Computed properties of CdMnGeO4 (Imma)

The starting structure is that of MnAl2O4 (Fd-3m), with Al replaced by equal parts of Cd and Ge in one ordered arrangement.

Quantum ESPRESSO relaxed the cell in PBEsol, with GBRV 1.5 ultrasoft PBEsol pseudopotentials, cutoffs of 45 Ry for the orbitals and 360 Ry for the density, and Gaussian smearing of 0.02 eV. A copy was also relaxed with the machine-learned potential MACE-MPA-0.

Computing times, on virtual CPUs of a shared server
Method | k-points | One run
PBEsol (Quantum ESPRESSO) | 6×6×6 | 3 min on 12 CPUs
MACE-MPA-0 | n/a | under 1 s on 1 CPU
One run is the wall time to compute the 14-atom cell from scratch, at fixed geometry with those k-points, plus any analysis of its bands, orbitals and charges, which differs between methods.

The formation energy's elemental references include antiferromagnetic fcc Mn. Bulk CdMnGeO4 was computed with one antiparallel order, which can lower its symmetry. At its relaxed geometry under PBEsol, the parallel order ends about 30 meV per magnetic atom higher, and no other order was tried.

data_CdMnGeO4
_symmetry_space_group_name_H-M 'Imma'
_symmetry_Int_Tables_number 74
_cell_length_a 6.02
_cell_length_b 6.151
_cell_length_c 9.016
_cell_angle_alpha 90
_cell_angle_beta 90
_cell_angle_gamma 90
loop_
_atom_site_label
_atom_site_fract_x
_atom_site_fract_y
_atom_site_fract_z
O1 0.241 0.25 0.0427
O2 0 0.0347 0.2469
Mn1 0 0.75 0.1104
Ge1 0.25 0.25 0.25
Cd1 0 0 0.5

Mn has 4 O at 2.00 to 2.14 Å; Cd has 6 O at 2.22 to 2.29 Å; Ge has 6 O at 1.87 to 2.00 Å.

At 0 K, MACE-MPA-0 finds no imaginary vibration at the zone centre.

Property | PBEsol | MACE-MPA-0
Band gap (eV) | 0.28 | n/a
Formation energy (eV/atom) | −1.388 | n/a
Volume per atom (Å³) | 11.92 | 12.66
Bulk modulus (GPa) | n/a | 130

The PBEsol gap is so narrow that the bands may be crossed or inverted.